Relaxed structures from a DFT study of Ge on Al's site in AlN (P63mc)

They can include metastable forms and reference structures, such as a clean host or a free molecule. Learned potentials proposed many of the starting structures, and made any amorphous part.

A periodic cell (Al31GeN32, charge +1), relaxed in r2SCAN:
64
Lattice="7.7677 2.6908 -4.9791 -1.5535 8.0724 -4.9791 7.7677 2.6908 4.9791" pbc="T T T"
N 4.66 9.87 -8.052
N 7.763 9.868 -8.053
Al 3.106 8.966 -7.466
Al 6.213 8.968 -7.461
N 4.66 6.278 -5.564
N 7.767 6.273 -5.564
N 3.106 8.968 -5.565
N 6.218 8.965 -5.562
N 9.314 8.968 -5.564
N 10.872 11.666 -5.565
Al 4.637 4.499 -4.964
Ge 7.767 4.485 -4.967
Al 3.105 7.177 -4.972
Al 6.188 7.187 -4.965
Al 9.342 7.19 -4.965
Al 4.662 9.862 -4.974
Al 7.765 9.865 -4.97
Al 10.871 9.869 -4.976
Al 12.426 12.53 -4.966
N 1.552 4.487 -3.072
N 4.661 4.485 -3.071
N 7.765 4.485 -3.07
N 10.869 4.486 -3.073
N 3.105 7.176 -3.073
N 6.212 7.173 -3.072
N 9.317 7.174 -3.073
N 12.424 7.175 -3.07
N 4.657 9.866 -3.072
N 7.765 9.866 -3.069
N 10.873 9.868 -3.076
N 13.98 9.869 -3.071
Al 3.104 3.587 -2.484
Al 6.189 3.575 -2.465
Al 9.343 3.574 -2.467
Al 1.555 6.279 -2.485
Al 4.656 6.281 -2.479
Al 7.766 6.306 -2.467
Al 10.873 6.279 -2.483
Al 3.106 8.967 -2.487
Al 6.212 8.97 -2.485
Al 9.324 8.972 -2.486
Al 12.425 8.971 -2.488
N 1.549 0.898 -0.586
N 3.107 3.587 -0.582
N 6.217 3.588 -0.577
N 9.316 3.59 -0.579
N 4.657 6.28 -0.582
N 7.768 6.273 -0.578
N 10.879 6.277 -0.583
N 13.985 6.281 -0.586
N 6.214 8.969 -0.583
N 9.322 8.971 -0.585
Al 3.13 1.806 0.014
Al 4.659 4.491 0.007
Al 7.766 4.484 0.014
Al 10.874 4.486 0.009
Al 6.208 7.172 0.006
Al 9.323 7.175 0.005
Al 7.769 9.838 0.013
N 7.766 4.485 1.914
N 10.874 4.486 1.909
Al 6.21 3.586 2.463
Al 9.324 3.586 2.463
Al 7.767 6.282 2.462

A periodic cell (Al31GeN32, charge -1), relaxed in r2SCAN:
64
Lattice="7.7677 2.6908 -4.9791 -1.5535 8.0724 -4.9791 7.7677 2.6908 4.9791" pbc="T T T"
N 4.663 9.898 -8.055
N 7.773 9.886 -8.055
Al 3.115 8.974 -7.456
Al 6.214 8.993 -7.459
N 7.756 6.35 -5.704
N 4.66 6.279 -5.553
N 3.106 8.947 -5.561
N 9.336 8.949 -5.559
N 6.213 8.976 -5.56
N 10.898 11.657 -5.558
Al 3.11 7.173 -4.964
Al 6.224 7.172 -4.99
Al 9.295 7.157 -4.987
Al 10.871 9.868 -4.973
Al 12.431 12.588 -4.988
Ge 7.761 4.486 -4.936
Al 4.643 9.833 -4.945
Al 7.787 9.827 -4.943
N 1.587 4.504 -3.069
N 4.683 4.478 -3.077
N 10.86 4.469 -3.076
N 3.114 7.172 -3.064
N 6.231 7.159 -3.078
N 9.294 7.158 -3.076
N 12.381 7.195 -3.066
N 4.66 9.827 -3.069
N 7.765 9.826 -3.064
N 10.865 9.872 -3.073
N 13.941 9.896 -3.065
Al 3.117 3.593 -2.475
Al 1.556 6.28 -2.475
Al 4.675 6.269 -2.486
Al 10.853 6.266 -2.48
Al 3.106 8.966 -2.475
Al 6.214 8.957 -2.475
Al 9.321 8.959 -2.477
Al 12.416 8.975 -2.473
Al 6.2 3.584 -2.362
Al 9.339 3.576 -2.361
Al 7.764 6.292 -2.362
N 7.771 4.482 -2.198
N 1.614 0.862 -0.718
N 13.912 6.251 -0.726
N 3.079 3.58 -0.579
N 4.658 6.279 -0.586
N 10.867 6.275 -0.581
N 6.206 8.996 -0.579
N 9.339 8.981 -0.582
N 6.088 3.522 -0.46
N 9.445 3.515 -0.459
N 7.761 6.42 -0.46
Al 7.766 4.485 -0.225
Al 3.098 1.781 -0.013
Al 4.61 4.487 0.035
Al 10.916 4.487 0.036
Al 6.186 7.217 0.035
Al 9.34 7.207 0.034
Al 12.435 7.168 -0.012
Al 7.774 9.88 -0.013
N 7.764 4.486 1.79
N 10.908 4.506 1.915
Al 6.215 3.593 2.376
Al 9.313 3.592 2.382
Al 7.764 6.273 2.376

A periodic cell (Al31GeN32, charge -3), relaxed in r2SCAN:
64
Lattice="7.7677 2.6908 -4.9791 -1.5535 8.0724 -4.9791 7.7677 2.6908 4.9791" pbc="T T T"
N 7.761 9.868 -8.056
N 4.646 9.906 -8.049
Al 3.075 8.989 -7.436
Al 6.198 8.978 -7.448
N 7.781 6.496 -5.774
N 0.379 8.738 -5.846
N 4.61 6.309 -5.583
N 6.204 8.948 -5.561
N 9.354 8.959 -5.575
N 10.907 11.645 -5.573
N 3.147 8.97 -5.55
Al 0.019 7.205 -5.003
Al 3.081 7.189 -4.985
Al 9.294 7.157 -4.994
Al 7.776 9.816 -4.991
Al 10.863 9.876 -4.971
Al 12.437 12.592 -4.985
Al 4.769 4.537 -4.93
Al 6.227 7.056 -4.925
Al 4.666 9.827 -4.948
Ge 7.434 4.736 -4.688
N 1.577 4.505 -3.098
N 10.868 4.484 -3.074
N 3.091 7.183 -3.076
N 9.274 7.159 -3.075
N 12.378 7.21 -3.078
N 4.651 9.846 -3.079
N 7.744 9.808 -3.132
N 10.837 9.885 -3.076
N 13.921 9.892 -3.094
N 4.607 4.489 -3.009
N 6.17 7.23 -2.999
Al 3.072 3.581 -2.471
Al 9.297 3.598 -2.459
Al 1.546 6.273 -2.488
Al 4.644 6.285 -2.469
Al 10.855 6.281 -2.472
Al 3.106 8.977 -2.486
Al 6.2 9.007 -2.464
Al 9.284 8.979 -2.464
Al 12.394 8.989 -2.477
Al 6.15 3.603 -2.357
Al 7.706 6.299 -2.386
N 7.734 4.481 -2.193
N 13.856 6.189 -0.75
N 3.073 3.574 -0.576
N 4.646 6.282 -0.572
N 10.901 6.292 -0.586
N 9.345 8.925 -0.579
N 6.21 9.003 -0.571
N 6.086 3.523 -0.455
N 9.446 3.517 -0.513
N 7.761 6.409 -0.47
Al 7.767 4.478 -0.23
Al 3.067 1.76 -0.021
Al 4.601 4.481 0.029
Al 10.923 4.499 -0.011
Al 6.188 7.221 0.017
Al 9.361 7.181 0.016
N 7.774 4.483 1.784
N 10.913 4.531 1.85
Al 6.218 3.601 2.393
Al 9.347 3.57 2.383
Al 7.761 6.281 2.368

A periodic cell (Al31GeN32, charge -2, atomic moments summing to 0.5 μB), relaxed in r2SCAN:
64
Lattice="7.7677 2.6908 -4.9791 -1.5535 8.0724 -4.9791 7.7677 2.6908 4.9791" pbc="T T T"
N 4.65 9.888 -8.055
N 7.769 9.886 -8.056
Al 3.098 8.98 -7.45
Al 6.202 8.992 -7.466
N 7.723 6.415 -5.743
N 4.636 6.28 -5.558
N 9.332 8.918 -5.551
N 3.08 8.959 -5.555
N 6.196 8.979 -5.572
N 10.889 11.617 -5.548
Al 9.285 7.089 -4.96
Al 3.091 7.183 -4.962
Al 6.204 7.168 -5.004
Al 4.626 9.835 -4.958
Al 7.784 9.81 -4.958
Al 10.858 9.845 -4.968
Al 12.415 12.599 -4.996
Ge 8.002 4.622 -4.806
N 1.572 4.499 -3.083
N 4.671 4.48 -3.087
N 3.107 7.164 -3.063
N 6.232 7.152 -3.086
N 12.374 7.206 -3.091
N 4.668 9.813 -3.092
N 7.76 9.817 -3.085
N 10.857 9.876 -3.067
N 13.923 9.899 -3.085
N 10.897 4.469 -3.039
N 9.308 7.186 -3.041
Al 3.108 3.592 -2.49
Al 1.55 6.266 -2.466
Al 4.671 6.264 -2.495
Al 10.864 6.272 -2.467
Al 3.126 8.961 -2.458
Al 6.212 8.955 -2.486
Al 9.315 8.972 -2.468
Al 12.406 8.974 -2.477
Al 6.196 3.583 -2.397
Al 9.351 3.589 -2.371
Al 7.779 6.291 -2.375
N 7.766 4.476 -2.207
N 1.659 0.805 -0.76
N 13.773 6.172 -0.765
N 3.096 3.591 -0.608
N 4.652 6.277 -0.597
N 10.833 6.275 -0.575
N 6.195 8.988 -0.589
N 9.327 8.978 -0.576
N 6.084 3.52 -0.484
N 9.436 3.506 -0.467
N 7.745 6.411 -0.47
Al 7.753 4.475 -0.229
Al 3.041 1.807 0.016
Al 4.611 4.485 0.018
Al 10.916 4.481 0.02
Al 6.172 7.215 0.021
Al 9.322 7.203 0.026
Al 12.434 7.153 -0.024
Al 7.759 9.874 -0.02
N 7.748 4.479 1.783
N 10.896 4.505 1.896
Al 6.196 3.581 2.406
Al 9.301 3.583 2.37
Al 7.744 6.271 2.369

A periodic cell (Al31GeN32, atomic moments summing to 0.7 μB), relaxed in r2SCAN:
64
Lattice="7.7677 2.6908 -4.9791 -1.5535 8.0724 -4.9791 7.7677 2.6908 4.9791" pbc="T T T"
N 4.658 9.871 -8.042
N 7.771 9.869 -8.041
Al 3.107 8.967 -7.451
Al 6.215 8.973 -7.453
N 7.768 6.388 -5.607
N 3.123 8.966 -5.553
N 6.209 8.987 -5.556
N 9.331 8.98 -5.553
N 10.87 11.644 -5.553
N 4.663 6.277 -5.549
Al 4.631 4.483 -4.964
Al 0.013 7.153 -4.962
Al 3.107 7.175 -4.964
Al 6.201 7.201 -4.964
Al 9.332 7.198 -4.963
Al 4.662 9.864 -4.959
Al 7.771 9.856 -4.959
Al 10.875 9.865 -4.96
Al 12.413 12.536 -4.964
Ge 7.756 4.49 -4.945
N 1.564 4.489 -3.069
N 4.662 4.482 -3.062
N 10.874 4.479 -3.062
N 3.107 7.175 -3.066
N 6.216 7.175 -3.062
N 9.315 7.174 -3.063
N 12.411 7.186 -3.072
N 4.661 9.854 -3.07
N 7.766 9.854 -3.066
N 10.872 9.867 -3.06
N 13.964 9.875 -3.071
N 7.771 4.483 -2.897
Al 3.105 3.586 -2.475
Al 1.557 6.276 -2.471
Al 4.66 6.278 -2.48
Al 10.871 6.275 -2.474
Al 3.111 8.967 -2.472
Al 6.213 8.97 -2.474
Al 9.322 8.97 -2.472
Al 12.425 8.971 -2.472
Al 6.196 3.577 -2.434
Al 9.343 3.574 -2.43
Al 7.767 6.3 -2.434
N 1.635 0.849 -0.619
N 3.102 3.585 -0.573
N 13.885 6.221 -0.629
N 4.657 6.28 -0.581
N 10.856 6.273 -0.577
N 6.213 8.974 -0.573
N 9.331 8.956 -0.574
N 6.196 3.585 -0.541
N 9.335 3.579 -0.538
N 7.76 6.294 -0.541
Al 3.133 1.793 0.016
Al 4.647 4.493 0.017
Al 7.766 4.485 0.006
Al 10.885 4.486 0.019
Al 6.199 7.182 0.017
Al 9.323 7.175 0.02
N 7.763 4.487 1.92
N 10.884 4.491 1.912
Al 6.195 3.58 2.465
Al 9.332 3.581 2.469
Al 7.765 6.298 2.466

A periodic cell (Al77GeN78, charge +1), relaxed in r2SCAN:
156
Lattice="10.8748 2.6908 4.9791 6.2141 5.3816 -9.9581 -1.5535 8.0724 9.9581" pbc="T T T"
Al 7.793 6.264 -7.442
N 4.665 6.282 -5.561
N 7.764 6.281 -5.56
N 10.874 6.279 -5.559
Al 4.664 4.483 -4.967
Al 7.768 4.481 -4.966
Al 6.215 7.175 -4.955
Al 9.324 7.176 -4.965
Al 12.426 7.174 -4.968
N 4.66 4.487 -3.069
N 7.766 4.486 -3.069
N 6.213 7.176 -3.066
N 9.318 7.175 -3.069
N 12.429 7.175 -3.069
N 15.538 7.179 -3.074
N 7.766 9.866 -3.07
N 10.876 9.865 -3.072
N 13.986 9.866 -3.075
Al 3.11 3.589 -2.486
Al 6.214 3.587 -2.482
Al 4.66 6.279 -2.476
Al 7.766 6.279 -2.476
Al 10.872 6.28 -2.48
Al 13.979 6.276 -2.479
Al 6.214 8.97 -2.477
Al 9.321 8.97 -2.481
Al 12.424 8.968 -2.479
Al 15.511 8.955 -2.464
N 1.545 0.901 -0.589
N 3.106 3.586 -0.583
N 6.212 3.588 -0.582
N 4.66 6.278 -0.579
N 7.766 6.278 -0.578
N 10.875 6.28 -0.578
N 13.985 6.28 -0.581
N 6.214 8.971 -0.579
N 9.321 8.972 -0.581
N 12.431 8.971 -0.581
N 4.661 11.661 -0.583
N 7.766 11.665 -0.585
N 10.873 11.661 -0.582
N 13.981 11.66 -0.581
Al 3.133 1.807 0.014
Al 1.578 4.499 0.015
Al 4.666 4.488 0.01
Al 7.765 4.485 0.004
Al 10.875 4.484 -0.006
Al 3.108 7.176 0.01
Al 6.213 7.177 0.01
Al 9.318 7.179 0.004
Al 12.431 7.178 0.004
Al 4.66 9.859 0.01
Al 7.768 9.865 0.008
Al 10.875 9.868 0.008
Al 13.98 9.869 0.013
Al 6.216 12.528 0.014
Al 9.323 12.555 0.009
Al 12.425 12.556 0.009
N 0.001 1.793 1.9
N 3.104 1.792 1.904
N 1.553 4.481 1.905
N 4.66 4.482 1.909
N 7.767 4.483 1.91
N 10.875 4.484 1.905
N 3.107 7.175 1.909
N 6.215 7.175 1.91
N 9.322 7.176 1.909
N 12.429 7.176 1.909
N 4.662 9.869 1.909
N 7.77 9.868 1.908
N 10.876 9.868 1.907
N 13.983 9.866 1.91
N 6.214 12.56 1.905
N 9.322 12.557 1.908
N 12.429 12.557 1.909
N 15.536 12.557 1.909
Al 3.111 3.588 2.504
Al 6.212 3.584 2.494
Al 9.319 3.585 2.455
Al 1.556 6.283 2.499
Al 4.661 6.279 2.496
Al 7.765 6.28 2.491
Al 10.875 6.282 2.455
Al 3.108 8.97 2.497
Al 6.216 8.97 2.496
Al 9.324 8.973 2.493
Al 12.428 8.973 2.495
Al 4.662 11.656 2.504
Al 7.773 11.657 2.501
Al 10.876 11.66 2.499
Al 13.981 11.661 2.499
Al 9.326 14.347 2.501
Al 12.426 14.349 2.494
N 0.001 3.582 4.397
N 3.109 3.586 4.398
N 6.22 3.586 4.395
N 9.331 3.592 4.391
N 1.553 6.275 4.397
N 4.661 6.277 4.396
N 7.77 6.277 4.395
N 10.876 6.269 4.39
N 3.109 8.968 4.397
N 6.216 8.969 4.396
N 9.326 8.966 4.396
N 12.425 8.965 4.396
N 4.661 11.661 4.399
N 7.768 11.661 4.398
N 10.875 11.661 4.4
N 13.981 11.659 4.398
N 12.43 14.356 4.396
Al 1.558 4.484 4.991
Al 4.661 4.486 4.988
Al 7.743 4.498 4.993
Ge 10.876 4.485 4.988
Al 3.108 7.174 4.986
Al 6.209 7.178 4.986
Al 9.297 7.19 4.992
Al 1.559 9.866 4.982
Al 4.662 9.864 4.988
Al 7.766 9.867 4.987
Al 10.875 9.869 4.989
Al 9.322 12.557 4.992
Al 12.428 12.555 4.988
Al 13.982 15.219 4.993
N 0 7.175 6.887
N 3.108 7.174 6.885
N 6.216 7.173 6.885
N 9.324 7.171 6.883
N 1.555 9.867 6.888
N 4.66 9.866 6.888
N 7.769 9.865 6.887
N 10.875 9.865 6.888
N 9.321 12.557 6.893
N 12.43 12.559 6.888
Al 0.004 8.968 7.434
Al 1.557 6.277 7.472
Al 4.661 6.278 7.476
Al 7.764 6.28 7.482
Al 10.875 6.306 7.494
Al 3.111 8.966 7.472
Al 6.214 8.969 7.475
Al 9.32 8.974 7.478
Al 7.765 11.659 7.476
Al 10.876 11.661 7.476
N 3.102 8.968 9.373
N 6.212 8.968 9.376
N 9.321 8.966 9.377
N 7.767 11.659 9.379
N 10.877 11.66 9.38
Al 9.318 7.174 9.97
Al 4.662 9.867 9.964
Al 7.766 9.862 9.961
Al 10.876 9.863 9.961
N 4.659 9.864 11.864
N 7.768 9.865 11.867
Al 9.322 8.966 12.451

A periodic cell (Al77GeN78, charge -1), relaxed in r2SCAN:
156
Lattice="10.8748 2.6908 4.9791 6.2141 5.3816 -9.9581 -1.5535 8.0724 9.9581" pbc="T T T"
Al 7.785 6.27 -7.338
N 6.217 7.175 -7.176
N 10.903 6.282 -5.569
N 4.537 6.213 -5.441
N 7.889 6.21 -5.437
Al 6.212 7.178 -5.195
Al 12.445 7.183 -4.989
Al 4.641 4.454 -4.941
Al 9.361 7.18 -4.941
N 6.208 7.179 -3.15
N 4.659 4.458 -3.052
N 7.766 4.457 -3.054
N 9.346 7.193 -3.054
N 12.438 7.182 -3.088
N 15.539 7.2 -3.083
N 7.789 9.884 -3.05
N 10.885 9.876 -3.089
N 14.001 9.859 -3.085
Al 7.751 6.29 -2.555
Al 3.097 3.581 -2.492
Al 6.211 3.571 -2.483
Al 4.668 6.286 -2.542
Al 10.886 6.282 -2.494
Al 13.991 6.285 -2.5
Al 6.211 8.959 -2.543
Al 9.334 8.982 -2.483
Al 12.436 8.977 -2.495
Al 15.522 8.964 -2.365
N 1.611 0.865 -0.71
N 3.091 3.581 -0.591
N 6.201 3.582 -0.591
N 4.658 6.278 -0.618
N 7.754 6.287 -0.637
N 10.877 6.282 -0.603
N 13.976 6.26 -0.608
N 6.206 8.972 -0.618
N 9.314 8.98 -0.591
N 12.4 8.979 -0.598
N 4.661 11.679 -0.592
N 7.763 11.666 -0.585
N 10.868 11.667 -0.593
N 13.978 11.662 -0.584
Al 3.092 1.787 -0.004
Al 4.646 4.488 -0.016
Al 7.754 4.5 -0.041
Al 10.875 4.483 -0.042
Al 3.11 7.173 -0.018
Al 6.207 7.179 -0.031
Al 9.306 7.177 -0.044
Al 12.436 7.18 -0.026
Al 4.664 9.877 -0.017
Al 7.753 9.867 -0.016
Al 10.86 9.871 -0.002
Al 13.939 9.869 0.043
Al 6.213 12.577 -0.003
Al 9.314 12.563 0
N 10.873 4.485 1.842
N 3.09 1.784 1.901
N 1.533 4.474 1.899
N 4.646 4.481 1.891
N 7.749 4.5 1.853
N 3.107 7.176 1.885
N 6.207 7.18 1.88
N 9.301 7.18 1.85
N 12.441 7.183 1.864
N 4.661 9.882 1.888
N 7.761 9.87 1.887
N 10.866 9.867 1.897
N 13.951 9.882 1.932
N 6.215 12.58 1.901
N 9.318 12.561 1.9
N 12.414 12.565 1.897
N 15.507 12.572 1.93
Al 9.307 3.59 2.404
Al 10.87 6.288 2.403
Al 3.089 3.58 2.49
Al 6.212 3.595 2.474
Al 1.557 6.274 2.479
Al 4.658 6.277 2.473
Al 7.763 6.282 2.464
Al 3.112 8.972 2.47
Al 6.209 8.973 2.474
Al 9.313 8.962 2.473
Al 12.415 8.963 2.497
Al 4.661 11.681 2.49
Al 7.761 11.662 2.486
Al 10.869 11.66 2.488
Al 13.965 11.67 2.503
Al 9.317 14.357 2.49
Al 12.428 14.36 2.484
N 9.256 3.557 4.26
N 10.87 6.348 4.26
N 3.106 3.591 4.394
N 6.214 3.596 4.379
N 1.574 6.297 4.377
N 4.667 6.282 4.376
N 7.772 6.276 4.371
N 3.117 8.971 4.37
N 6.214 8.964 4.377
N 9.32 8.961 4.377
N 12.426 8.964 4.394
N 7.779 11.637 4.386
N 4.661 11.662 4.394
N 10.876 11.658 4.387
N 13.979 11.666 4.397
N 12.439 14.351 4.384
N -0.003 3.73 4.517
Al 1.555 9.859 4.949
Al 1.572 4.519 5.019
Al 4.662 4.489 4.97
Al 7.779 4.481 4.966
Al 3.117 7.185 4.97
Al 6.222 7.171 4.97
Al 9.331 7.165 4.964
Al 12.409 7.165 4.973
Al 4.664 9.866 4.969
Al 7.772 9.852 4.967
Al 10.872 9.861 4.968
Al 6.234 12.523 5.017
Al 9.321 12.558 4.97
Al 12.427 12.56 4.973
Al 13.985 15.269 4.971
Ge 10.869 4.489 5.064
N -0.004 7.16 6.841
N 1.563 9.871 6.84
N 3.11 7.18 6.873
N 6.225 7.168 6.872
N 9.338 7.161 6.87
N 4.66 9.854 6.87
N 7.77 9.857 6.866
N 10.874 9.862 6.867
N 9.323 12.557 6.87
N 12.43 12.561 6.868
Al 0.004 8.965 7.39
Al 1.55 6.292 7.474
Al 4.664 6.283 7.463
Al 7.785 6.269 7.47
Al 3.101 8.972 7.463
Al 6.215 8.963 7.456
Al 9.322 8.958 7.455
Al 7.772 11.652 7.462
Al 10.879 11.657 7.451
Al 10.874 6.295 7.595
N 9.304 8.983 9.348
N 10.876 11.651 9.345
N 3.104 8.974 9.366
N 6.204 8.969 9.355
N 7.759 11.663 9.353
Al 7.759 9.87 9.932
Al 10.873 9.854 9.929
Al 6.209 7.178 9.955
Al 9.298 7.21 9.998
Al 4.656 9.867 9.954
N 7.764 9.857 11.821
N 4.657 9.87 11.852
Al 9.316 8.982 12.445

A periodic cell (Al31GeN32, charge -2, net moment 1 μB), relaxed in HSE06:
64
Lattice="7.7677 2.6908 -4.9791 -1.5535 8.0724 -4.9791 7.7677 2.6908 4.9791" pbc="T T T"
N 4.65 9.883 -8.053
N 7.767 9.887 -8.058
Al 6.203 8.989 -7.468
Al 3.094 8.981 -7.448
N 7.733 6.398 -5.743
N 4.636 6.281 -5.559
N 9.335 8.923 -5.551
N 3.087 8.958 -5.553
N 6.198 8.973 -5.573
N 10.891 11.614 -5.544
Al 9.287 7.096 -4.959
Al 3.091 7.182 -4.963
Al 6.212 7.161 -5.01
Al 4.631 9.834 -4.957
Al 7.783 9.809 -4.96
Al 10.863 9.843 -4.968
Al 12.416 12.598 -4.996
Ge 8.005 4.624 -4.8
N 1.569 4.501 -3.081
N 4.671 4.481 -3.087
N 6.233 7.146 -3.091
N 3.104 7.17 -3.063
N 12.372 7.209 -3.094
N 4.671 9.811 -3.091
N 7.759 9.816 -3.087
N 10.855 9.877 -3.067
N 13.921 9.898 -3.09
N 10.896 4.471 -3.042
N 9.312 7.187 -3.039
Al 3.108 3.596 -2.491
Al 1.549 6.269 -2.465
Al 4.668 6.266 -2.5
Al 10.867 6.272 -2.463
Al 6.213 8.949 -2.488
Al 3.126 8.966 -2.454
Al 9.313 8.974 -2.466
Al 12.405 8.975 -2.478
Al 6.193 3.58 -2.398
Al 9.351 3.589 -2.371
Al 7.782 6.29 -2.376
N 7.764 4.474 -2.201
N 1.646 0.821 -0.761
N 13.774 6.171 -0.759
N 3.093 3.587 -0.607
N 4.654 6.274 -0.602
N 10.831 6.278 -0.571
N 6.198 8.99 -0.591
N 9.322 8.98 -0.573
N 6.085 3.52 -0.486
N 9.436 3.506 -0.469
N 7.743 6.409 -0.473
Al 7.753 4.473 -0.222
Al 3.046 1.801 0.014
Al 4.61 4.484 0.015
Al 10.918 4.482 0.017
Al 6.17 7.216 0.017
Al 9.32 7.205 0.027
Al 12.437 7.153 -0.025
Al 7.756 9.885 -0.022
N 7.743 4.477 1.794
N 10.895 4.509 1.894
Al 6.188 3.577 2.412
Al 9.302 3.582 2.366
Al 7.741 6.272 2.366

A periodic cell (Al31GeN32, net moment 1 μB), relaxed in HSE06:
64
Lattice="7.7677 2.6908 -4.9791 -1.5535 8.0724 -4.9791 7.7677 2.6908 4.9791" pbc="T T T"
N 4.659 9.864 -8.052
N 7.774 9.861 -8.047
Al 3.101 8.966 -7.462
Al 6.218 8.965 -7.458
N 7.82 6.399 -5.654
N 4.66 6.278 -5.574
N 3.083 8.969 -5.565
N 6.213 8.966 -5.56
N 9.332 8.987 -5.561
N 10.865 11.64 -5.561
Al 4.675 4.483 -4.976
Al -0.02 7.181 -4.964
Al 3.105 7.175 -4.976
Al 6.222 7.162 -4.976
Al 9.352 7.208 -4.978
Al 4.653 9.848 -4.981
Al 7.769 9.858 -4.958
Al 10.879 9.863 -4.973
Al 12.414 12.513 -4.978
Ge 7.634 4.561 -4.923
N 1.578 4.495 -3.098
N 4.674 4.473 -3.072
N 10.882 4.48 -3.068
N 3.115 7.17 -3.078
N 6.231 7.168 -3.072
N 9.322 7.176 -3.073
N 12.417 7.18 -3.088
N 4.663 9.838 -3.098
N 7.764 9.872 -3.057
N 10.874 9.866 -3.073
N 13.971 9.873 -3.089
N 7.81 4.459 -2.911
Al 3.111 3.589 -2.487
Al 1.563 6.274 -2.483
Al 4.671 6.271 -2.495
Al 10.879 6.276 -2.479
Al 3.115 8.962 -2.483
Al 6.214 8.963 -2.487
Al 9.32 8.975 -2.483
Al 12.429 8.968 -2.492
Al 6.212 3.573 -2.449
Al 9.363 3.563 -2.433
Al 7.779 6.286 -2.449
N 13.904 6.172 -0.674
N 1.479 0.939 -0.558
N 3.112 3.591 -0.586
N 6.207 3.575 -0.56
N 4.664 6.276 -0.594
N 7.774 6.29 -0.561
N 10.876 6.28 -0.581
N 6.213 8.962 -0.586
N 9.309 8.989 -0.586
N 9.342 3.575 -0.544
Al 3.091 1.807 0.015
Al 4.659 4.487 0.001
Al 7.774 4.48 -0.012
Al 10.882 4.486 0.021
Al 6.21 7.174 0.001
Al 9.333 7.19 -0.002
N 7.753 4.492 1.893
N 10.867 4.484 1.922
Al 6.198 3.564 2.434
Al 7.78 6.303 2.434
Al 9.296 3.601 2.49

A periodic cell (Al31GeN32, net moment 1 μB), relaxed in HSE06:
64
Lattice="7.7677 2.6908 -4.9791 -1.5535 8.0724 -4.9791 7.7677 2.6908 4.9791" pbc="T T T"
N 4.658 9.871 -8.042
N 7.771 9.869 -8.041
Al 3.107 8.967 -7.451
Al 6.215 8.973 -7.453
N 7.768 6.388 -5.607
N 3.123 8.966 -5.553
N 6.209 8.987 -5.556
N 9.331 8.98 -5.553
N 10.87 11.644 -5.553
N 4.663 6.277 -5.549
Al 4.631 4.483 -4.964
Al 0.013 7.153 -4.962
Al 3.107 7.175 -4.964
Al 6.201 7.201 -4.964
Al 9.332 7.198 -4.963
Al 4.662 9.864 -4.959
Al 7.771 9.856 -4.959
Al 10.875 9.865 -4.96
Al 12.413 12.536 -4.964
Ge 7.756 4.49 -4.945
N 1.564 4.489 -3.069
N 4.662 4.482 -3.062
N 10.874 4.479 -3.062
N 3.107 7.175 -3.066
N 6.216 7.175 -3.062
N 9.315 7.174 -3.063
N 12.411 7.186 -3.072
N 4.661 9.854 -3.07
N 7.766 9.854 -3.066
N 10.872 9.867 -3.06
N 13.964 9.875 -3.071
N 7.771 4.483 -2.897
Al 3.105 3.586 -2.475
Al 1.557 6.276 -2.471
Al 4.66 6.278 -2.48
Al 10.871 6.275 -2.474
Al 3.111 8.967 -2.472
Al 6.213 8.97 -2.474
Al 9.322 8.97 -2.472
Al 12.425 8.971 -2.472
Al 6.196 3.577 -2.434
Al 9.343 3.574 -2.43
Al 7.767 6.3 -2.434
N 1.635 0.849 -0.619
N 3.102 3.585 -0.573
N 13.885 6.221 -0.629
N 4.657 6.28 -0.581
N 10.856 6.273 -0.577
N 6.213 8.974 -0.573
N 9.331 8.956 -0.574
N 6.196 3.585 -0.541
N 9.335 3.579 -0.538
N 7.76 6.294 -0.541
Al 3.133 1.793 0.016
Al 4.647 4.493 0.017
Al 7.766 4.485 0.006
Al 10.885 4.486 0.019
Al 6.199 7.182 0.017
Al 9.323 7.175 0.02
N 7.763 4.487 1.92
N 10.884 4.491 1.912
Al 6.195 3.58 2.465
Al 9.332 3.581 2.469
Al 7.765 6.298 2.466

A periodic cell (Al31GeN32, charge -2, net moment 1 μB), relaxed in DD-RSH-CAM:
64
Lattice="7.7677 2.6908 -4.9791 -1.5535 8.0724 -4.9791 7.7677 2.6908 4.9791" pbc="T T T"
N 4.649 9.884 -8.052
N 7.766 9.888 -8.057
Al 6.202 8.989 -7.467
Al 3.093 8.98 -7.449
N 7.736 6.403 -5.743
N 4.639 6.28 -5.561
N 9.335 8.927 -5.552
N 3.091 8.956 -5.553
N 6.198 8.974 -5.573
N 10.889 11.614 -5.545
Al 9.289 7.101 -4.959
Al 3.092 7.18 -4.964
Al 6.212 7.162 -5.01
Al 4.631 9.835 -4.956
Al 7.783 9.811 -4.959
Al 10.864 9.844 -4.968
Al 12.414 12.596 -4.996
Ge 8.009 4.626 -4.826
N 1.57 4.501 -3.082
N 4.671 4.48 -3.085
N 6.233 7.146 -3.09
N 3.105 7.169 -3.064
N 12.37 7.208 -3.095
N 4.67 9.81 -3.091
N 7.758 9.816 -3.087
N 10.855 9.877 -3.067
N 13.921 9.898 -3.091
N 10.895 4.47 -3.041
N 9.311 7.187 -3.039
Al 3.108 3.595 -2.491
Al 1.549 6.269 -2.466
Al 4.668 6.265 -2.499
Al 10.865 6.271 -2.462
Al 6.213 8.95 -2.488
Al 3.125 8.965 -2.455
Al 9.313 8.974 -2.466
Al 12.405 8.975 -2.48
Al 6.195 3.581 -2.394
Al 9.349 3.59 -2.367
Al 7.781 6.288 -2.372
N 7.763 4.474 -2.193
N 1.651 0.82 -0.761
N 13.768 6.167 -0.761
N 3.093 3.587 -0.607
N 4.655 6.274 -0.601
N 10.829 6.277 -0.571
N 6.198 8.991 -0.592
N 9.323 8.979 -0.573
N 6.084 3.519 -0.485
N 9.435 3.507 -0.468
N 7.744 6.41 -0.472
Al 7.752 4.473 -0.222
Al 3.05 1.801 0.014
Al 4.61 4.483 0.015
Al 10.916 4.481 0.018
Al 6.172 7.217 0.017
Al 9.319 7.204 0.028
Al 12.435 7.151 -0.025
Al 7.758 9.884 -0.023
N 7.743 4.477 1.799
N 10.895 4.509 1.894
Al 6.185 3.575 2.413
Al 9.304 3.581 2.367
Al 7.742 6.275 2.368
